Relaxed structures from a DFT study of P on N's site in Si3N4 (P31c)

They can include metastable forms and reference structures, such as a clean host or a free molecule. Learned potentials proposed many of the starting structures, and made any amorphous part.

A periodic cell (N47PSi36, charge -1, atomic moments summing to 0.3 μB), relaxed in r2SCAN:
84
Lattice="3.8763 -6.7139 5.6197 -7.7525 0 5.6197 -3.8763 -6.7139 -5.6197" pbc="T T T"
P -3.897 -6.729 -3.814
N -2.531 -8.947 -2.554
N -6.555 -6.866 -2.51
N -2.623 -4.417 -2.503
N -4.996 -9.355 -1.315
N -1.016 -6.372 -1.316
Si -5.466 -6.115 -1.317
N -5.64 -4.375 -1.263
N -1.672 -11.156 -1.242
Si -3.536 -8.401 -1.224
N -8.839 -6.395 -1.232
Si -2.562 -5.576 -1.195
N -1.133 -2.579 -1.242
N -3.845 -6.717 -1.064
Si -1.345 -9.918 -0.052
Si -7.89 -7.275 -0.062
Si -6.13 -9.611 -0.025
Si -0.224 -7.227 -0.03
Si -5.272 -3.286 0.004
Si -2.351 -2.928 -0.043
N -2.637 -8.801 0.181
N -6.268 -6.728 0.15
N -2.669 -4.605 0.21
N -1.149 -10.558 1.527
N -5.541 -9.027 1.51
N -8.615 -7.111 1.515
N -1.025 -7.022 1.511
N -5.029 -4.089 1.533
N -1.839 -2.429 1.527
Si -10.07 -8.02 1.638
Si -2.563 -7.84 1.622
Si -5.49 -7.28 1.592
Si -3.562 -5.019 1.633
Si 0.295 -11.441 1.73
N -3.866 -6.712 1.672
Si -1.929 -0.729 1.7
N -3.877 -11.2 2.491
N -7.742 -4.464 2.491
N 0.008 -4.502 2.486
Si -4.2 -12.872 2.838
Si -2.303 -10.523 2.805
Si -5.213 -10.143 2.802
Si -7.933 -6.165 2.784
Si -0.231 -6.183 2.803
Si 1.604 -3.91 2.826
Si -6.165 -3.826 2.807
Si -1.359 -3.484 2.796
Si -9.051 -3.374 2.832
N -6.491 -11.309 3.049
N -2.689 -8.835 3.02
N -6.3 -6.692 3.005
N 1.416 -6.689 3.046
N -2.633 -4.627 3.03
N -6.554 -2.142 3.039
N -5.033 -9.296 4.318
N -1.064 -6.434 4.314
N -5.51 -4.43 4.305
Si -3.559 -8.407 4.444
Si -5.492 -6.151 4.432
Si -6.468 -12.264 4.525
N -3.873 -6.718 4.482
Si 2.23 -6.175 4.513
Si -2.571 -5.6 4.45
Si -7.397 -1.695 4.504
N -7.739 -8.893 5.228
N -0.049 -8.973 5.279
N -3.821 -2.266 5.256
Si -6.17 -9.531 5.595
Si -0.305 -7.292 5.6
Si -5.14 -3.336 5.582
N -2.658 -8.825 5.848
N 1.311 -6.769 5.842
N -6.332 -6.706 5.831
N -2.641 -4.585 5.84
N -6.415 -2.223 5.808
N -6.537 -11.182 5.857
N -5.55 -8.983 7.147
N -1.097 -7.004 7.138
N -5.003 -4.132 7.145
Si -2.598 -7.845 7.272
Si -5.514 -7.257 7.268
N -3.885 -6.705 7.286
Si -3.526 -5.021 7.277
N -3.878 -6.713 10.094

A periodic cell (N47PSi36, charge +1, atomic moments summing to 0.6 μB), relaxed in r2SCAN:
84
Lattice="3.8763 -6.7139 5.6197 -7.7525 0 5.6197 -3.8763 -6.7139 -5.6197" pbc="T T T"
P -3.875 -6.714 -3.931
N -2.551 -8.945 -2.535
N -6.469 -6.745 -2.535
N -2.605 -4.452 -2.536
N -5.017 -9.348 -1.312
N -3.875 -6.714 -1.307
N -1.022 -6.384 -1.31
N -5.584 -4.409 -1.311
N -1.678 -11.152 -1.239
Si -3.548 -8.437 -1.206
N -8.815 -6.396 -1.238
Si -5.53 -6.136 -1.206
Si -2.546 -5.569 -1.206
N -1.131 -2.593 -1.239
Si -1.36 -9.926 -0.046
Si -6.148 -9.619 -0.016
Si -7.914 -7.286 -0.045
Si -0.223 -7.23 -0.015
Si -5.254 -3.294 -0.016
Si -2.351 -2.93 -0.046
N -2.647 -8.791 0.194
N -6.287 -6.739 0.195
N -2.69 -4.612 0.195
N -1.168 -10.624 1.537
N -5.564 -9.03 1.517
N -8.615 -7.104 1.538
N -1.025 -7.021 1.518
N -5.033 -4.091 1.52
N -1.842 -2.415 1.538
Si -2.559 -7.826 1.631
Si -5.495 -7.299 1.631
N -3.875 -6.714 1.608
Si -3.57 -5.019 1.631
Si 0.352 -11.367 1.68
Si -10.018 -8.049 1.68
Si -1.959 -0.728 1.68
N -3.89 -11.176 2.49
N -7.73 -4.47 2.491
N -0.004 -4.498 2.49
Si -4.19 -12.845 2.826
Si -2.334 -10.493 2.803
Si -5.235 -10.135 2.807
Si -7.917 -6.159 2.804
Si -0.232 -6.183 2.807
Si 1.591 -3.922 2.826
Si -6.157 -3.825 2.808
Si -1.373 -3.492 2.803
Si -9.026 -3.376 2.826
N -6.494 -11.322 3.046
N -2.685 -8.82 3.027
N -6.293 -6.692 3.027
N 1.425 -6.68 3.046
N -2.646 -4.632 3.027
N -6.555 -2.141 3.047
N -5.037 -9.289 4.315
N -1.064 -6.432 4.316
N -5.523 -4.421 4.316
Si -6.444 -12.266 4.509
Si -3.563 -8.4 4.45
N -3.875 -6.715 4.482
Si 2.217 -6.164 4.508
Si -5.49 -6.143 4.45
Si -2.572 -5.602 4.451
Si -7.398 -1.714 4.509
N -0.039 -8.976 5.258
N -7.752 -8.906 5.258
N -3.835 -2.261 5.258
Si -6.163 -9.511 5.59
Si -0.308 -7.298 5.591
Si -5.152 -3.334 5.591
N -6.512 -11.184 5.841
N -2.648 -8.84 5.839
N 1.315 -6.763 5.841
N -6.329 -6.715 5.839
N -2.648 -4.59 5.839
N -6.427 -2.196 5.841
N -5.551 -8.991 7.151
N -1.065 -7.029 7.152
N -5.006 -4.122 7.154
Si -2.584 -7.856 7.274
Si -5.509 -7.263 7.273
N -3.875 -6.715 7.313
Si -3.532 -5.025 7.273
N -3.875 -6.714 10.206

A periodic cell (N47PSi36, charge +3, atomic moments summing to 0.6 μB), relaxed in r2SCAN:
84
Lattice="3.8763 -6.7139 5.6197 -7.7525 0 5.6197 -3.8763 -6.7139 -5.6197" pbc="T T T"
N -3.869 -6.718 -3.957
N -6.331 -6.66 -2.597
N -2.59 -4.57 -2.591
N -2.61 -8.824 -2.525
N -1.623 -11.159 -1.3
N -5.015 -9.264 -1.265
N -1.01 -6.378 -1.295
N -8.766 -6.297 -1.266
N -5.592 -4.37 -1.261
N -1.147 -2.603 -1.281
N -3.863 -6.632 -1.18
Si -5.505 -6.108 -1.171
Si -2.521 -5.54 -1.154
Si -3.503 -8.314 -1.117
Si -0.772 -10.358 -0.082
Si -6.272 -9.581 -0.1
Si -7.991 -7.218 0.009
Si -0.21 -7.209 -0.025
Si -5.211 -3.242 0.017
Si -2.284 -2.864 0.001
N -6.321 -6.755 0.202
N -2.637 -4.543 0.224
P -3.933 -10.501 0.714
N -5.354 -9.136 1.422
Si -2.563 -7.78 1.548
N -8.804 -6.965 1.517
N -1.026 -6.993 1.483
N -5.024 -4.068 1.531
N -1.668 -2.289 1.535
N -1.127 -10.818 1.554
Si -5.458 -7.235 1.607
N -3.862 -6.658 1.637
Si -3.541 -4.951 1.64
Si -1.628 -0.569 1.638
Si 0.334 -11.765 1.731
Si -10.302 -7.837 1.665
N -3.862 -11.131 2.426
N -7.725 -4.465 2.478
N 0.027 -4.457 2.535
Si -4.095 -12.921 2.805
Si -2.2 -10.458 2.843
Si -0.226 -6.155 2.803
Si -7.961 -6.146 2.789
Si -6.163 -3.799 2.803
Si 1.594 -3.802 2.83
Si -9.06 -3.42 2.815
Si -1.316 -3.414 2.798
Si -5.295 -10.134 2.897
N -6.536 -11.282 3.013
N -2.654 -8.809 2.958
N -6.326 -6.752 3
N 1.405 -6.717 3.011
N -2.614 -4.549 3.03
N -6.528 -2.115 3.027
N -1.039 -6.404 4.329
N -5.574 -4.4 4.334
Si -6.475 -12.307 4.415
N -4.999 -9.322 4.351
Si -3.514 -8.368 4.425
N -3.871 -6.696 4.424
Si 2.235 -6.197 4.423
Si -5.497 -6.132 4.426
Si -2.562 -5.579 4.418
Si -7.427 -1.709 4.46
N -7.741 -8.891 5.265
N 0.016 -8.937 5.306
N -3.93 -2.195 5.306
Si -6.138 -9.484 5.636
Si -0.226 -7.259 5.603
Si -5.268 -3.278 5.622
N -6.79 -11.186 5.76
N -2.613 -8.793 5.816
N -6.305 -6.756 5.811
N 1.412 -6.701 5.844
N -2.715 -4.551 5.799
N -6.525 -2.114 5.865
N -1.037 -6.979 7.138
N -5.528 -9.014 7.156
Si -3.591 -4.998 7.23
N -5.041 -4.072 7.156
Si -2.566 -7.817 7.256
Si -5.496 -7.274 7.256
N -3.874 -6.691 7.26
N -3.874 -6.725 10.071

A periodic cell (N47PSi36, charge +2), relaxed in r2SCAN:
84
Lattice="3.8763 -6.7139 5.6197 -7.7525 0 5.6197 -3.8763 -6.7139 -5.6197" pbc="T T T"
N -3.854 -6.759 -3.957
N -2.621 -8.849 -2.566
N -6.305 -6.7 -2.576
N -2.552 -4.62 -2.582
N -5.182 -9.242 -1.45
N -1.594 -11.202 -1.311
Si -3.712 -8.343 -1.349
N -1.009 -6.411 -1.251
N -1.145 -2.612 -1.294
N -3.872 -6.654 -1.188
N -8.765 -6.369 -1.241
Si -5.504 -6.107 -1.155
N -5.557 -4.392 -1.202
Si -2.524 -5.577 -1.14
Si -6.192 -9.614 -0.122
Si -1.02 -10.34 0.03
Si -7.966 -7.238 0.036
Si -0.229 -7.243 0.032
Si -5.221 -3.25 0.049
Si -2.305 -2.874 -0.035
N -6.305 -6.744 0.231
N -2.651 -4.558 0.225
P -3.313 -9.276 0.543
N -5.103 -9.068 1.329
N -8.786 -6.987 1.545
N -1.669 -2.319 1.481
Si -10.282 -7.858 1.641
Si -5.431 -7.215 1.625
N -1.018 -7.002 1.562
N -5.01 -4.067 1.565
Si -1.624 -0.592 1.642
Si 0.363 -11.796 1.729
N -1.095 -10.885 1.655
N -3.843 -6.635 1.727
Si -3.544 -4.954 1.656
Si -2.526 -7.738 1.875
N -7.704 -4.491 2.512
N 0.032 -4.473 2.534
N -3.801 -11.193 2.568
Si -1.359 -3.464 2.726
Si -4.061 -12.89 2.837
Si -5.142 -10.194 2.85
Si -7.955 -6.172 2.828
Si -0.191 -6.157 2.844
Si -6.147 -3.816 2.836
Si 1.608 -3.833 2.836
Si -9.05 -3.447 2.809
Si -2.238 -10.523 2.903
N -6.473 -11.279 3.008
N -6.316 -6.775 3.024
N 1.427 -6.737 3.027
N -2.608 -4.609 3.033
N -6.501 -2.136 3.072
N -2.591 -8.831 3.195
N -5.055 -9.315 4.346
Si -6.444 -12.306 4.434
N -1.013 -6.4 4.36
Si 2.268 -6.221 4.436
N -5.542 -4.424 4.359
N -3.861 -6.719 4.497
Si -5.492 -6.16 4.458
Si -2.543 -5.596 4.457
Si -7.415 -1.726 4.476
Si -3.557 -8.415 4.56
N -0.005 -8.936 5.311
N -7.84 -8.938 5.358
N -3.871 -2.226 5.415
Si -6.206 -9.549 5.631
Si -0.211 -7.254 5.641
Si -5.227 -3.301 5.649
N -6.742 -11.236 5.793
N -6.32 -6.783 5.836
N 1.436 -6.732 5.844
N -2.642 -4.561 5.828
N -2.641 -8.84 5.927
N -6.497 -2.146 5.862
N -5.539 -9.046 7.145
N -1.009 -7 7.18
N -5.019 -4.111 7.172
Si -2.534 -7.827 7.318
Si -5.482 -7.307 7.269
N -3.856 -6.707 7.292
Si -3.543 -5.011 7.254
N -3.845 -6.742 10.083

A periodic cell (N47PSi36, charge -1, atomic moments summing to 0.4 μB), relaxed in r2SCAN:
84
Lattice="3.8763 -6.7139 5.6197 -7.7525 0 5.6197 -3.8763 -6.7139 -5.6197" pbc="T T T"
N -3.799 -6.701 -4.052
N -2.572 -8.843 -2.668
N -6.34 -6.639 -2.591
N -2.585 -4.596 -2.611
Si -3.861 -8.286 -1.607
N -1.543 -11.19 -1.359
N -8.773 -6.39 -1.29
N -1.03 -6.405 -1.277
N -5.607 -4.345 -1.264
N -1.159 -2.615 -1.307
N -3.918 -6.597 -1.201
Si -5.538 -6.059 -1.171
Si -2.559 -5.579 -1.182
Si -1.231 -10.101 -0.04
Si -6.239 -9.614 -0.022
Si -0.229 -7.26 0.005
Si -7.965 -7.248 -0.023
Si -5.238 -3.234 -0.004
Si -2.326 -2.886 -0.047
P -3.056 -9.148 0.244
N -6.334 -6.709 0.211
N -2.681 -4.571 0.193
N -5.67 -9.018 1.537
N -8.757 -6.994 1.503
N -1.021 -6.982 1.54
N -5.028 -4.064 1.52
N -1.728 -2.374 1.474
Si 0.364 -11.738 1.635
N -1.092 -10.826 1.563
Si -10.266 -7.837 1.579
Si -5.531 -7.288 1.634
Si -3.582 -5.009 1.614
Si -2.56 -7.769 1.742
N -3.918 -6.684 1.681
Si -1.525 -0.667 1.771
N -3.876 -11.145 2.519
N -7.733 -4.475 2.486
N 0.014 -4.463 2.541
Si -4.086 -12.835 2.8
Si -2.286 -10.493 2.795
Si -5.246 -10.136 2.799
Si -7.976 -6.161 2.806
Si -0.202 -6.152 2.835
Si -6.167 -3.819 2.798
Si 1.605 -3.82 2.81
Si -1.41 -3.479 2.756
Si -9.078 -3.437 2.789
N -6.501 -11.315 3.01
N -6.339 -6.694 3.033
N 1.421 -6.73 3.04
N -2.631 -4.676 2.99
N -6.528 -2.137 3.023
N -2.593 -8.802 3.124
N -1.385 -2.621 4.23
N -5.032 -9.313 4.329
N -5.557 -4.407 4.325
Si -6.432 -12.306 4.435
N -1.003 -6.386 4.371
Si -5.507 -6.139 4.448
Si -7.432 -1.715 4.437
Si -3.557 -8.409 4.487
N -3.878 -6.716 4.478
Si 2.277 -6.188 4.465
Si -2.554 -5.602 4.451
N -7.729 -8.94 5.304
N -0.012 -8.928 5.28
N -3.918 -2.225 5.307
Si -6.16 -9.59 5.608
Si -0.168 -7.241 5.643
Si -5.238 -3.284 5.605
N -6.529 -11.274 5.81
N -6.332 -6.729 5.841
N -2.696 -4.587 5.827
N -6.514 -2.138 5.807
N -2.649 -8.819 5.878
N 1.486 -6.768 5.879
N -5.538 -9.026 7.134
N -5.047 -4.12 7.121
N -1.017 -6.997 7.155
Si -2.546 -7.818 7.276
Si -5.505 -7.292 7.263
N -3.876 -6.714 7.277
Si -3.574 -5.015 7.257
N -3.843 -6.74 10.055

A periodic cell (N47PSi36, charge -2), relaxed in r2SCAN:
84
Lattice="3.8763 -6.7139 5.6197 -7.7525 0 5.6197 -3.8763 -6.7139 -5.6197" pbc="T T T"
N -3.862 -6.717 -3.991
N -2.635 -8.816 -2.605
N -6.322 -6.642 -2.625
N -2.592 -4.614 -2.596
N -5.312 -9.077 -1.52
N -1.52 -11.112 -1.314
Si -3.677 -8.417 -1.26
N -8.769 -6.439 -1.266
N -0.997 -6.394 -1.275
N -1.143 -2.631 -1.296
N -3.866 -6.692 -1.201
Si -5.5 -6.132 -1.175
Si -2.534 -5.609 -1.176
N -5.548 -4.399 -1.249
Si -6.079 -9.647 -0.002
Si -7.943 -7.3 0.003
Si -0.285 -7.303 0.046
Si -5.217 -3.269 0.011
Si -2.31 -2.896 -0.042
Si -1.438 -9.912 0.068
N -6.315 -6.73 0.215
N -2.666 -4.581 0.196
P -3.609 -9.773 0.361
Si -2.498 -7.97 1.499
N -8.76 -7.013 1.529
N -5.008 -4.101 1.538
N -1.681 -2.303 1.45
Si 0.337 -11.726 1.643
N -1.105 -10.811 1.587
Si -10.29 -7.831 1.626
N -0.999 -6.932 1.58
N -3.858 -6.769 1.616
Si -3.548 -5.075 1.618
Si -1.624 -0.567 1.623
N -5.789 -9.003 1.66
Si -5.501 -7.299 1.651
N -7.731 -4.471 2.482
N -3.889 -11.161 2.611
N 0.004 -4.408 2.6
Si -4.096 -12.858 2.829
Si -2.277 -10.509 2.834
Si -7.956 -6.16 2.812
Si -0.208 -6.111 2.846
Si -6.155 -3.835 2.814
Si -9.084 -3.448 2.797
Si -1.411 -3.405 2.762
Si -5.276 -10.135 2.867
Si 1.61 -3.798 2.859
N -6.495 -11.355 3.034
N 1.437 -6.668 3.037
N -6.308 -6.644 3.024
N -2.629 -4.63 2.996
N -6.521 -2.142 3.028
N -2.577 -8.825 3.081
N -5.019 -9.326 4.38
Si -3.531 -8.413 4.442
N -1.023 -6.387 4.369
Si 2.288 -6.1 4.443
Si -2.57 -5.602 4.437
N -5.565 -4.401 4.357
Si -6.421 -12.325 4.469
N -3.881 -6.722 4.454
Si -5.512 -6.141 4.471
Si -7.419 -1.718 4.453
N -7.74 -8.967 5.304
N 0.001 -8.935 5.301
N -3.85 -2.261 5.331
Si -6.184 -9.606 5.633
Si -0.208 -7.24 5.622
Si -5.189 -3.277 5.631
N -6.342 -6.751 5.84
N 1.434 -6.704 5.821
N -2.74 -4.601 5.812
N -6.486 -2.122 5.831
N -6.493 -11.309 5.851
N -2.624 -8.827 5.858
N -5.57 -9.027 7.167
N -1.016 -7.007 7.162
N -5.043 -4.097 7.164
Si -2.553 -7.83 7.269
Si -5.522 -7.288 7.264
N -3.881 -6.722 7.277
Si -3.574 -5.014 7.266
N -3.853 -6.74 10.086

A periodic cell (N47PSi36, charge -2), relaxed in r2SCAN:
84
Lattice="3.8763 -6.7139 5.6197 -7.7525 0 5.6197 -3.8763 -6.7139 -5.6197" pbc="T T T"
N -3.843 -6.759 -3.985
N -2.646 -8.857 -2.624
N -6.323 -6.695 -2.611
N -2.594 -4.63 -2.6
N -5.149 -9.269 -1.391
N -1.587 -11.166 -1.328
Si -3.659 -8.385 -1.289
N -8.77 -6.423 -1.286
N -1.046 -6.438 -1.255
N -5.585 -4.393 -1.276
N -1.165 -2.629 -1.297
N -3.91 -6.67 -1.244
Si -5.527 -6.114 -1.178
Si -2.569 -5.606 -1.163
Si -6.213 -9.689 -0.074
Si -1.278 -10.091 0.006
Si -7.973 -7.294 -0.018
Si -0.249 -7.32 0.037
Si -5.261 -3.237 -0.029
Si -2.328 -2.879 -0.032
N -6.355 -6.734 0.196
N -2.707 -4.559 0.185
P -2.905 -8.945 0.524
N -5.669 -9.057 1.516
N -8.78 -7.04 1.515
N -5.082 -4.035 1.502
N -1.667 -2.316 1.475
N -1.096 -10.887 1.571
Si -10.292 -7.876 1.611
Si -5.538 -7.307 1.623
N -0.897 -7.002 1.588
Si -3.636 -4.947 1.616
Si -1.601 -0.595 1.64
Si 0.356 -11.783 1.651
N -3.987 -6.609 1.661
Si -2.465 -7.385 2.27
N -3.875 -11.194 2.51
N -7.758 -4.505 2.494
N 0.013 -4.445 2.502
Si -4.083 -12.876 2.81
Si -2.301 -10.503 2.788
Si -5.25 -10.177 2.779
Si -7.996 -6.196 2.822
Si -6.194 -3.834 2.796
Si 1.601 -3.832 2.804
Si -9.093 -3.46 2.799
Si -1.394 -3.444 2.764
Si -0.133 -6.131 2.851
N -6.499 -11.365 2.977
N -6.377 -6.745 3.03
N 1.49 -6.702 3.021
N -2.729 -4.47 2.981
N -6.544 -2.154 3.045
N -2.607 -8.864 3.233
Si -2.527 -5.841 4.116
N -5.058 -9.41 4.343
N -5.599 -4.438 4.319
Si -6.424 -12.328 4.42
Si -5.543 -6.177 4.45
Si 2.298 -6.165 4.438
Si -3.621 -8.474 4.545
N -0.817 -6.234 4.45
Si -7.434 -1.733 4.456
N -3.973 -6.796 4.554
N -7.731 -8.994 5.295
N -0.018 -8.918 5.296
N -3.901 -2.26 5.273
Si -6.182 -9.646 5.62
Si -0.168 -7.217 5.647
Si -5.219 -3.32 5.591
N -2.7 -4.658 5.705
N -6.531 -11.336 5.828
N -6.354 -6.764 5.837
N 1.491 -6.755 5.838
N -6.505 -2.162 5.825
N -2.678 -8.856 5.916
N -5.556 -9.053 7.141
N -5.025 -4.123 7.126
Si -5.494 -7.307 7.237
N -1.002 -7.049 7.177
Si -3.531 -5.047 7.162
Si -2.545 -7.843 7.289
N -3.863 -6.741 7.282
N -3.837 -6.753 10.085

A periodic cell (N95PSi72), relaxed in r2SCAN:
168
Lattice="0 13.4278 0 11.6288 6.7139 0 -3.8763 6.7139 -11.2395" pbc="T T T"
Si -2.268 10.537 -11.227
Si 3.665 12.891 -11.236
Si 7.527 19.578 -11.227
Si 2.527 23.603 -11.233
N -2.669 8.847 -11.023
N 1.252 11.332 -11.007
N -2.457 13.403 -11.014
N 5.314 13.413 -11.032
N 1.209 15.583 -11.041
N -2.639 18.006 -11.016
N 1.42 20.129 -11.023
N 5.08 22.281 -11.02
P 4.703 17.566 -10.849
N 2.721 9.355 -9.704
N -1.667 11.115 -9.697
N 2.863 13.144 -9.701
N -1.153 16.043 -9.711
N 6.669 15.991 -9.651
N 2.112 17.839 -9.696
N -1.027 19.846 -9.708
N 6.738 19.851 -9.69
N 6.067 24.546 -9.715
Si 1.331 12.323 -9.587
Si -1.618 12.854 -9.595
Si 6.131 12.855 -9.601
N 0.01 13.439 -9.593
N 7.773 13.403 -9.591
Si 0.327 15.14 -9.605
Si 8.121 15.089 -9.565
Si -2.546 19.003 -9.602
Si 2.238 19.573 -9.591
Si 4.186 21.864 -9.587
N 3.865 20.174 -9.54
Si 5.21 19.074 -9.448
N 0.015 8.956 -8.741
N 3.892 15.691 -8.664
N 7.764 22.386 -8.744
Si -0.22 7.27 -8.424
Si 1.58 9.614 -8.426
Si -1.328 9.992 -8.417
Si 3.668 13.998 -8.417
Si -2.291 16.317 -8.434
Si 5.488 16.336 -8.399
Si 2.517 16.716 -8.417
Si 7.552 20.706 -8.418
Si 6.409 23.419 -8.442
N -2.585 8.816 -8.196
N 1.214 11.301 -8.207
N -2.441 13.452 -8.209
N 5.31 13.46 -8.215
N 1.251 15.545 -8.212
N -2.651 18.001 -8.217
N 1.42 20.169 -8.204
N 5.132 22.264 -8.21
N 5.175 18.034 -8.073
N -1.017 7.019 -6.889
N 2.193 9.03 -6.898
N -1.153 10.814 -6.889
N 6.595 10.817 -6.917
N 2.846 13.73 -6.897
N -1.678 15.741 -6.904
N 6.092 15.741 -6.871
N 2.713 17.54 -6.884
N 6.736 20.464 -6.89
Si 2.253 7.296 -6.784
Si 0.32 11.732 -6.782
Si 8.071 11.728 -6.807
N 0.005 13.431 -6.78
N 7.764 13.428 -6.789
Si -1.622 14.009 -6.784
Si 6.134 14.011 -6.788
Si 9.084 14.547 -6.771
Si 1.322 14.552 -6.788
N 3.884 20.143 -6.76
Si 5.198 21.269 -6.785
Si 4.193 18.438 -6.723
N 3.87 11.194 -5.947
N 0.006 17.906 -5.935
N 7.753 17.91 -5.915
Si -0.209 6.163 -5.62
Si 2.525 10.158 -5.623
Si 5.443 10.544 -5.65
Si 3.653 12.879 -5.625
Si -1.344 16.871 -5.633
Si 6.404 16.873 -5.598
Si 1.572 17.252 -5.614
Si 9.327 17.253 -5.617
Si 7.535 19.599 -5.613
N 1.428 6.695 -5.398
N 5.083 8.858 -5.409
N 1.247 11.315 -5.398
N 9.008 11.317 -5.434
N 5.295 13.411 -5.413
N 1.212 15.564 -5.402
N 8.965 15.566 -5.394
N 9.18 20.122 -5.402
N 5.113 18.012 -5.342
N -1.159 2.622 -4.105
N -1.025 6.409 -4.094
N 2.713 9.33 -4.095
N 6.062 11.118 -4.131
N 2.85 13.124 -4.09
N 6.603 16.054 -4.068
N 2.179 17.829 -4.08
N 9.953 17.823 -4.09
N 6.725 19.85 -4.083
Si 2.242 6.133 -3.971
N 3.87 6.708 -3.97
Si 4.18 8.406 -3.994
Si 1.32 12.305 -3.974
Si 9.072 12.311 -4.024
Si 6.115 12.854 -3.993
N 0.002 13.427 -3.97
N 7.751 13.427 -3.992
Si 0.313 15.13 -3.979
Si 8.068 15.129 -3.97
Si 5.198 19.028 -3.951
Si 10.002 19.556 -3.983
N 0.001 8.941 -3.115
N 7.755 8.958 -3.085
N 3.879 15.68 -3.132
Si 6.362 9.979 -2.861
Si -0.226 7.253 -2.803
Si 7.533 7.265 -2.8
Si 1.575 9.594 -2.813
Si 9.341 9.601 -2.814
Si 3.654 13.993 -2.822
Si 5.448 16.334 -2.806
Si 2.528 16.704 -2.808
Si 10.284 16.697 -2.812
N 8.941 11.294 -2.657
N 1.418 6.727 -2.583
N 5.114 8.803 -2.618
N 1.214 11.28 -2.595
N 5.297 13.476 -2.61
N 1.255 15.539 -2.597
N 9.008 15.541 -2.591
N 5.097 18.019 -2.569
N 9.166 20.133 -2.6
N 10.086 8.961 -1.363
N 6.417 10.913 -1.416
Si 7.93 11.785 -1.352
N 2.737 4.088 -1.272
N 6.722 7.02 -1.273
N 2.188 9.021 -1.279
N 2.857 13.748 -1.283
N 10.589 13.711 -1.269
N 6.04 15.768 -1.264
N 10.472 17.516 -1.28
Si 4.199 5.021 -1.153
N 3.874 6.718 -1.159
Si 10.026 7.249 -1.198
Si 2.242 7.289 -1.162
Si 5.192 7.84 -1.176
Si 0.323 11.704 -1.167
N 0.025 13.399 -1.165
N 7.722 13.482 -1.209
Si 6.094 14.042 -1.173
Si 1.32 14.545 -1.175
Si 9.069 14.555 -1.164
N 0.036 4.47 -0.305
N 3.84 11.206 -0.315
N 7.757 17.916 -0.311
Si 10.44 10.006 -0.017
Si 2.518 10.147 -0.001
Si 5.411 10.565 -0.034
Si 3.65 12.89 -0.002
Si 9.325 17.255 -0.004
